Relaxed structures: Ru2PtNiAl4

Films of Ru2PtNiAl4 with (110) faces were cut to different thicknesses. Each has the bulk's composition, and bare surfaces. The in-plane lattice was held at the bulk's, and all atoms relaxed.

The (110) surface of Ru2PtNiAl4 (P4mm), 4.3 Å film, relaxed in r2SCAN:
16
Lattice="11.5836 0 0 0 4.2641 0 0 0 15.129" pbc="T T F"
Al 1.392 0 6.487
Al 4.341 0 6.539
Pt 2.789 2.132 6.47
Ru 5.775 2.132 6.502
Ru 8.759 2.132 6.499
Al 7.265 0 6.597
Al 10.177 0 6.558
Ni 0.045 2.132 6.609
Ni 0.045 0 8.52
Al 7.265 2.132 8.532
Ru 5.775 0 8.627
Ru 8.759 0 8.63
Al 1.392 2.132 8.642
Al 4.341 2.132 8.59
Al 10.177 2.132 8.571
Pt 2.789 0 8.659

The (110) surface of Ru2PtNiAl4 (P4mm), 4.3 Å film, relaxed in PBEsol:
16
Lattice="11.5666 0 0 0 4.2557 0 0 0 15.129" pbc="T T F"
Al 1.388 0 6.451
Al 4.344 0 6.489
Al 10.152 0 6.511
Pt 2.797 2.128 6.506
Ru 5.779 2.128 6.524
Ru 8.732 2.128 6.522
Al 7.254 0 6.552
Ni 0.037 2.128 6.643
Ni 0.037 0 8.486
Pt 2.797 0 8.623
Ru 5.779 0 8.605
Ru 8.732 0 8.607
Al 4.344 2.128 8.641
Al 7.254 2.128 8.577
Al 10.152 2.128 8.618
Al 1.388 2.128 8.678

The (110) surface of Ru2PtNiAl4 (P4mm), 6.4 Å film, relaxed in r2SCAN:
24
Lattice="11.5836 0 0 0 4.2641 0 0 0 17.2581" pbc="T T F"
Al 1.366 0 6.395
Al 4.373 0 6.462
Al 10.172 0 6.529
Ru 5.781 2.132 6.527
Ru 8.768 2.132 6.54
Al 7.271 0 6.563
Pt 2.784 2.132 6.572
Ni 0.026 2.132 6.662
Ni 0.047 0 8.629
Pt 2.801 0 8.629
Ru 5.749 0 8.629
Ru 8.784 0 8.629
Al 1.348 2.132 8.629
Al 4.419 2.132 8.629
Al 7.267 2.132 8.629
Al 10.133 2.132 8.629
Ni 0.026 2.132 10.596
Al 7.271 0 10.695
Al 10.172 0 10.729
Pt 2.784 2.132 10.686
Ru 5.781 2.132 10.731
Ru 8.768 2.132 10.718
Al 4.373 0 10.796
Al 1.366 0 10.863

The (110) surface of Ru2PtNiAl4 (P4mm), 6.4 Å film, relaxed in PBEsol:
24
Lattice="11.5666 0 0 0 4.2557 0 0 0 17.2581" pbc="T T F"
Al 1.365 0 6.392
Al 4.37 0 6.45
Al 10.153 0 6.521
Ru 5.779 2.128 6.541
Al 7.259 0 6.555
Pt 2.788 2.128 6.576
Ru 8.746 2.128 6.554
Ni 0.023 2.128 6.658
Ni 0.047 0 8.629
Pt 2.797 0 8.629
Ru 5.739 0 8.629
Ru 8.771 0 8.629
Al 1.345 2.128 8.629
Al 4.402 2.128 8.629
Al 7.255 2.128 8.629
Al 10.128 2.128 8.629
Ni 0.023 2.128 10.6
Al 7.259 0 10.703
Al 10.153 0 10.737
Pt 2.788 2.128 10.682
Ru 5.779 2.128 10.717
Ru 8.746 2.128 10.704
Al 4.37 0 10.808
Al 1.365 0 10.866

The (110) surface of Ru2PtNiAl4 (P4mm), 8.5 Å film, relaxed in r2SCAN:
32
Lattice="11.5836 0 0 0 4.2641 0 0 0 19.3871" pbc="T T F"
Al 1.376 0 6.447
Al 4.368 0 6.466
Ru 5.792 2.132 6.48
Ru 8.773 2.132 6.513
Al 7.279 0 6.572
Al 10.171 0 6.556
Ni 0.014 2.132 6.632
Pt 2.786 2.132 6.558
Al 1.332 2.132 8.587
Al 4.439 2.132 8.56
Al 7.265 2.132 8.597
Al 10.124 2.132 8.602
Ni 0.025 0 8.707
Pt 2.811 0 8.704
Ru 5.758 0 8.654
Ru 8.772 0 8.67
Ni 0.025 2.132 10.68
Pt 2.811 2.132 10.683
Ru 5.758 2.132 10.733
Ru 8.772 2.132 10.717
Al 1.332 0 10.8
Al 4.439 0 10.827
Al 7.265 0 10.79
Al 10.124 0 10.786
Ni 0.014 0 12.755
Pt 2.786 0 12.83
Al 7.279 2.132 12.815
Al 10.171 2.132 12.831
Ru 5.792 0 12.907
Ru 8.773 0 12.874
Al 1.376 2.132 12.94
Al 4.368 2.132 12.921

The (110) surface of Ru2PtNiAl4 (P4mm), 8.5 Å film, relaxed in PBEsol:
32
Lattice="11.5666 0 0 0 4.2557 0 0 0 19.3871" pbc="T T F"
Al 1.374 0 6.434
Al 4.363 0 6.448
Al 10.155 0 6.542
Ru 5.792 2.128 6.508
Ru 8.751 2.128 6.544
Al 7.267 0 6.557
Ni 0.011 2.128 6.632
Pt 2.79 2.128 6.567
Al 1.33 2.128 8.594
Al 4.42 2.128 8.575
Al 7.251 2.128 8.619
Al 10.123 2.128 8.615
Ni 0.026 0 8.698
Pt 2.807 0 8.698
Ru 5.747 0 8.653
Ru 8.759 0 8.672
Ni 0.026 2.128 10.69
Pt 2.807 2.128 10.689
Ru 5.747 2.128 10.734
Ru 8.759 2.128 10.715
Al 1.33 0 10.793
Al 4.42 0 10.813
Al 7.251 0 10.768
Al 10.123 0 10.772
Ni 0.011 0 12.755
Pt 2.79 0 12.82
Ru 8.751 0 12.843
Al 7.267 2.128 12.83
Al 10.155 2.128 12.845
Ru 5.792 0 12.879
Al 4.363 2.128 12.939
Al 1.374 2.128 12.953

The (110) surface of Ru2PtNiAl4 (P4mm), 10.6 Å film, relaxed in r2SCAN:
40
Lattice="11.5836 0 0 0 4.2641 0 0 0 21.5162" pbc="T T F"
Al 1.37 0 6.453
Al 4.375 0 6.456
Al 7.288 0 6.546
Al 10.171 0 6.54
Ru 5.792 2.132 6.475
Ru 8.783 2.132 6.517
Ni 0.016 2.132 6.649
Pt 2.788 2.132 6.592
Ru 5.766 0 8.623
Al 1.322 2.132 8.629
Al 4.449 2.132 8.576
Al 7.271 2.132 8.601
Al 10.123 2.132 8.631
Ni 0.021 0 8.678
Pt 2.807 0 8.712
Ru 8.773 0 8.651
Al 1.283 0 10.758
Al 4.471 0 10.758
Al 7.27 0 10.758
Al 10.115 0 10.758
Ni 0.005 2.132 10.758
Pt 2.81 2.132 10.758
Ru 5.771 2.132 10.758
Ru 8.76 2.132 10.758
Ni 0.021 0 12.838
Pt 2.807 0 12.804
Ru 5.766 0 12.893
Ru 8.773 0 12.865
Al 1.322 2.132 12.887
Al 4.449 2.132 12.94
Al 7.271 2.132 12.916
Al 10.123 2.132 12.885
Ni 0.016 2.132 14.867
Pt 2.788 2.132 14.925
Al 7.288 0 14.97
Al 10.171 0 14.977
Ru 5.792 2.132 15.041
Ru 8.783 2.132 14.999
Al 1.37 0 15.063
Al 4.375 0 15.06

The (110) surface of Ru2PtNiAl4 (P4mm), 10.6 Å film, relaxed in PBEsol:
40
Lattice="11.5666 0 0 0 4.2557 0 0 0 21.5162" pbc="T T F"
Al 1.368 0 6.441
Al 4.372 0 6.443
Al 7.275 0 6.537
Al 10.153 0 6.53
Ru 5.789 2.128 6.504
Ru 8.76 2.128 6.547
Ni 0.011 2.128 6.649
Pt 2.794 2.128 6.599
Ru 5.758 0 8.63
Al 1.32 2.128 8.631
Al 4.431 2.128 8.588
Al 7.258 2.128 8.621
Al 10.121 2.128 8.641
Ni 0.023 0 8.672
Pt 2.802 0 8.709
Ru 8.759 0 8.659
Al 1.284 0 10.758
Al 4.452 0 10.758
Al 7.257 0 10.758
Al 10.111 0 10.758
Ni 0.006 2.128 10.758
Pt 2.808 2.128 10.758
Ru 5.762 2.128 10.758
Ru 8.746 2.128 10.758
Ni 0.023 0 12.844
Pt 2.802 0 12.808
Ru 5.758 0 12.886
Ru 8.759 0 12.857
Al 1.32 2.128 12.886
Al 4.431 2.128 12.928
Al 7.258 2.128 12.896
Al 10.121 2.128 12.875
Ni 0.011 2.128 14.867
Pt 2.794 2.128 14.917
Al 7.275 0 14.979
Al 10.153 0 14.986
Ru 5.789 2.128 15.012
Ru 8.76 2.128 14.969
Al 1.368 0 15.075
Al 4.372 0 15.073
